Relaxed structures: Ga3Al2As5

In Ga3Al2As5, one Ga atom in 9 (site 1 of 3) was replaced by Fe, Ge or Cd. All runs used one cell of 30 atoms, in which the atoms and the lattice relaxed.

Ga3Al2As5 (Cm), relaxed in r2SCAN (VASP):
{"group": "Cm", "cell": {"a": 6.948, "b": 4.013, "c": 16.521, "beta": 98.06}, "sites": [["Al", "2a", 0.0997, 0.5, 0.8004], ["Al", "2a", 0.3004, 0.5, 0.4003], ["As", "2a", 0.0502, 0.5, 0.6503], ["As", "2a", 0.1502, 0, 0.4496], ["As", "2a", 0.2507, 0.5, 0.2502], ["As", "2a", 0.3493, 0, 0.05], ["As", "2a", 0.4495, 0.5, 0.8497], ["Ga", "2a", 0.2001, 0, 0.5998], ["Ga", "2a", 0.4007, 0, 0.1998], ["Ga", "2a", 0.4991, 0.5, 0]]}

Ga3Al2As5 (Cm), relaxed in PBEsol (GPAW):
{"group": "Cm", "cell": {"a": 6.967, "b": 4.024, "c": 16.562, "beta": 98.06}, "sites": [["Al", "2a", 0.1998, 0, 0.5996], ["Al", "2a", 0.4001, 0, 0.1997], ["As", "2a", 0.0504, 0, 0.1505], ["As", "2a", 0.1498, 0.5, 0.95], ["As", "2a", 0.2501, 0, 0.7496], ["As", "2a", 0.3501, 0.5, 0.5505], ["As", "2a", 0.4498, 0, 0.3496], ["Ga", "2a", 0.1002, 0.5, 0.8001], ["Ga", "2a", 0.3, 0.5, 0.4002], ["Ga", "2a", 0.4999, 0.5, 0.0001]]}

Fe substituting for Ga (site 1 of 3) in Ga3Al2As5 (Cm), 1 in 9, spin-polarized, relaxed in r2SCAN (VASP):
30
Lattice="0.0008 6.9461 -0.0025 6.0166 3.4737 -0.0049 -1.9955 -1.1521 -16.3337" pbc="T T T"
Ga 0.005 2.317 -16.325
Ga 2.01 5.792 -16.327
As 2.034 1.174 -15.53
As -0.014 4.647 -15.532
As 4.018 4.61 -15.535
Ga 2.004 1.157 -13.08
Ga 0.001 4.631 -13.08
Ga 4.012 4.632 -13.083
As 0 0 -12.252
As 2.009 3.474 -12.257
As 4.014 6.949 -12.26
Al 0.007 0.004 -9.796
Al 2.011 3.478 -9.8
Al 4.018 6.949 -9.802
As 0.007 2.32 -8.991
As 4.018 2.32 -8.996
As 2.014 5.792 -8.994
Ga 0.006 2.319 -6.535
Ga 4.018 2.32 -6.54
Ga 2.012 5.792 -6.537
As 2.013 1.162 -5.715
As 0.006 4.635 -5.713
As 4.018 4.634 -5.715
Al 2.013 1.162 -3.257
Al 0.009 4.638 -3.254
Al 4.022 4.635 -3.257
As 2.014 3.478 -2.451
As 4.02 6.952 -2.454
As 0.012 0.007 -2.438
Fe 6.012 3.471 -0.016

Fe substituting for Ga (site 1 of 3) in Ga3Al2As5 (Cm), 1 in 9, spin-polarized, relaxed in PBEsol (GPAW) (doubtful):
30
Lattice="-0.0029 6.956 0.001 6.0197 3.4754 0.002 -2.0106 -1.1608 -16.3238" pbc="T T T"
Ga -0.002 2.319 -16.283
Ga 2.005 5.795 -16.282
As -0.11 4.696 -15.55
As 2.105 1.215 -15.548
As 4.009 4.512 -15.549
Ga 2.013 1.162 -13.088
Ga -0.009 4.641 -13.09
Ga 4.012 4.628 -13.089
As 0.002 0.001 -12.254
As 2.001 3.48 -12.257
As 4.011 6.949 -12.256
Al 0.003 0.002 -9.795
Al 2.001 3.479 -9.798
Al 4.011 6.95 -9.797
As -0.003 2.319 -8.987
As 4.01 2.315 -8.997
As 2.004 5.794 -8.986
Ga -0.004 2.317 -6.518
Ga 4.009 2.314 -6.524
Ga 2.002 5.794 -6.517
As 2 1.155 -5.693
As -0.008 4.638 -5.697
As 4.01 4.63 -5.696
Al 1.998 1.154 -3.224
Al -0.005 4.644 -3.229
Al 4.017 4.63 -3.228
As -0.005 -0.003 -2.392
As 2.002 3.477 -2.436
As 4.009 6.952 -2.435
Fe 0 0 -0.03

Ge substituting for Ga (site 1 of 3) in Ga3Al2As5 (Cm), 1 in 9, relaxed in r2SCAN (VASP):
30
Lattice="0.0019 6.9891 -0.0033 6.0556 3.4962 -0.0065 -2.0054 -1.1578 -16.3372" pbc="T T T"
Ge 4.048 2.337 -16.311
As 1.988 1.148 -15.509
As 0.06 4.646 -15.523
As 4.056 4.718 -15.526
Ga 0.004 4.661 -13.052
Ga 4.041 4.662 -13.055
Ga 2.018 1.165 -13.041
As -0.001 -0.001 -12.252
As 2.024 3.497 -12.261
As 4.043 6.993 -12.264
Al 0.004 0.002 -9.79
Al 2.028 3.498 -9.796
Al 4.045 6.996 -9.799
As 0.009 2.335 -9
As 4.045 2.335 -8.996
As 2.028 5.829 -9.003
Ga 0.002 2.332 -6.537
Ga 4.039 2.332 -6.536
Ga 2.022 5.825 -6.54
As 2.018 1.165 -5.727
As 0.005 4.664 -5.724
As 4.043 4.661 -5.727
Al 2.035 1.175 -3.276
Al 0.011 4.655 -3.274
Al 4.039 4.671 -3.277
As 0.012 0.007 -2.476
As 2.031 3.501 -2.474
As 4.049 6.997 -2.478
Ga 2.025 3.497 -0.025
Ga 4.042 6.994 -0.028

Ge substituting for Ga (site 1 of 3) in Ga3Al2As5 (Cm), 1 in 9, relaxed in PBEsol (GPAW):
30
Lattice="0.0034 7.0069 -0.003 6.0733 3.5064 -0.006 -2.0123 -1.1618 -16.3623" pbc="T T T"
Ge 4.056 2.342 -16.338
As 4.064 4.716 -15.55
As 2.001 1.155 -15.539
As 0.046 4.662 -15.547
Ga 2.03 1.172 -13.06
Ga 0.006 4.677 -13.067
Ga 4.057 4.674 -13.07
As 0.006 0.003 -12.269
As 2.033 3.51 -12.276
As 4.059 7.013 -12.279
Al 0.006 0.003 -9.803
Al 2.036 3.508 -9.809
Al 4.059 7.016 -9.812
As 0.011 2.342 -9.015
As 4.058 2.343 -9.01
As 2.037 5.845 -9.018
Ga 0 2.337 -6.544
Ga 4.049 2.338 -6.54
Ga 2.028 5.839 -6.547
As 2.021 1.167 -5.735
As 0.005 4.676 -5.732
As 4.055 4.673 -5.735
Al 2.038 1.177 -3.282
Al 0.01 4.668 -3.28
Al 4.051 4.682 -3.283
As 0.01 0.006 -2.473
As 2.035 3.509 -2.486
As 4.06 7.015 -2.489
Ga 2.024 3.504 -0.03
Ga 4.05 7.008 -0.033

Cd substituting for Ga (site 1 of 3) in Ga3Al2As5 (Cm), 1 in 9, relaxed in r2SCAN (VASP):
30
Lattice="-0.0017 6.9844 0.0124 6.0461 3.4907 0.0248 -2.066 -1.1928 -16.4159" pbc="T T T"
Ga -0.045 2.308 -16.376
Ga 1.974 5.791 -16.363
As 1.868 1.079 -15.54
As 0.037 4.577 -15.534
As 3.98 4.728 -15.522
Ga 1.968 1.136 -13.106
Ga -0.005 4.622 -13.104
Ga 3.999 4.669 -13.092
As -0.051 -0.029 -12.293
As 2 3.463 -12.268
As 3.997 6.985 -12.255
Al -0.029 -0.016 -9.835
Al 1.996 3.474 -9.811
Al 4.005 6.976 -9.798
As -0.028 2.308 -9.036
As 4.006 2.313 -9.005
As 1.983 5.806 -9.024
Ga -0.021 2.308 -6.571
Ga 1.986 5.812 -6.558
Ga 4.016 2.319 -6.544
As -0.024 4.626 -5.758
As 2 1.155 -5.75
As 3.993 4.651 -5.745
Al 2.006 1.158 -3.273
Al -0.016 4.637 -3.287
Al 4.006 4.652 -3.275
As -0.026 -0.015 -2.636
As 1.997 3.483 -2.445
As 4.013 6.972 -2.433
Cd 0.008 0.004 -0.031

Cd substituting for Ga (site 1 of 3) in Ga3Al2As5 (Cm), 1 in 9, relaxed in PBEsol (GPAW):
30
Lattice="-0.0019 6.9987 0.0138 6.0582 3.4977 0.0275 -2.0756 -1.1984 -16.4363" pbc="T T T"
Ga -0.055 2.306 -16.394
Ga 1.967 5.798 -16.38
As 1.885 1.088 -15.568
As 0.006 4.592 -15.562
As 3.978 4.708 -15.549
Ga 1.973 1.139 -13.122
Ga -0.007 4.631 -13.122
Ga 4.005 4.677 -13.108
As -0.052 -0.03 -12.31
As 2.002 3.47 -12.281
As 4.004 6.998 -12.267
Al -0.03 -0.017 -9.849
Al 1.999 3.481 -9.821
Al 4.012 6.989 -9.808
As -0.03 2.311 -9.048
As 4.013 2.317 -9.015
As 1.985 5.817 -9.034
Ga -0.023 2.311 -6.576
Ga 1.988 5.823 -6.562
Ga 4.024 2.323 -6.546
As 2.001 1.155 -5.75
As -0.025 4.635 -5.758
As 3.999 4.66 -5.744
Al 2.007 1.159 -3.273
Al -0.018 4.646 -3.287
Al 4.012 4.66 -3.273
As -0.028 -0.016 -2.619
As 1.998 3.488 -2.449
As 4.018 6.985 -2.435
Cd 0.005 0.003 -0.033
